Relaxed structures: Mn7Ru

In Mn7Ru, every Ru atom was replaced by Fe, Co or Os. Each began in the structure of Mn7Ru, and the atoms and the lattice relaxed within its symmetry.

Mn7Ru (I4/mmm), spin-polarized, relaxed in PBEsol (VASP):
{"group": "I4/mmm", "cell": {"a": 3.564, "c": 13.975}, "sites": [["Mn", "2a", 0, 0, 0], ["Mn", "4e", 0, 0, 0.2486], ["Mn", "8g", 0, 0.5, 0.1302], ["Ru", "2b", 0, 0, 0.5]]}
